Crystal record: MgCd2HgS4 (Cm)

MgCd2HgS4 was derived from MgCd2HgSe4 (Cm; itself made from CdSe by substitution) by replacing Se by S.

VASP relaxed the cell in PBEsol, with PBE PAW potentials (Mg, S, Cd, Hg), a 450 eV cutoff, Gaussian smearing of 0.02 eV. That geometry also served for the hybrid HSE06@PBE (GPAW). A copy was also relaxed with the machine-learned potential MACE-MPA-0+D3(BJ).

Computing times, on virtual CPUs of a shared server
Method | k-points | One run
PBEsol (VASP) | 6×6×4 | not given
HSE06@PBE (GPAW) | 3×3×2 | 2.8 min on 2 CPUs
MACE-MPA-0+D3(BJ) | n/a | under 1 s on 1 CPU
One run is the wall time to compute the 8-atom cell from scratch, at fixed geometry with those k-points, plus any analysis of its bands, orbitals and charges, which differs between methods.

Spin-orbit coupling is left out of the properties listed below, though the crystal holds Hg. The formation energy's elemental references include the S8 molecule.

Monoclinic, Cm (No. 8), with a = 13.613 Å, b = 4.116 Å, c = 7.070 Å, β = 100.2°
Mg 2a (0.2501, 0, 0.753)
S 2a (0.0680, 0, 0.689), 2a (0.5601, 0, 0.185), 2a (0.8092, 0, 0.926), 2a (0.3130, 0, 0.448)
Cd 2a (0.9978, 0, 0.996), 2a (0.5013, 0, 0.503)
Hg 2a (0.7506, 0, 0.250)

Property | Method and value
Band gap (eV) | PBEsol gives 1.03, HSE06@PBE gives 2.07
Formation energy (eV/atom) | PBEsol gives −0.703, MACE-MPA-0+D3(BJ) gives −0.765
Volume per atom (Å³) | PBEsol gives 24.37, MACE-MPA-0+D3(BJ) gives 24.71
Bulk modulus (GPa) | MACE-MPA-0+D3(BJ) gives 57
Harmonic-mean electron mass (m_e) | PBEsol gives 0.133
Harmonic-mean hole mass (m_e) | PBEsol gives 0.32

In PBEsol the gap is direct; the valence edge is mainly S p; the conduction edge is mainly S s, Hg s and Cd s.

At 0 K, MACE-MPA-0+D3(BJ) finds no imaginary vibration in a supercell of 64 atoms.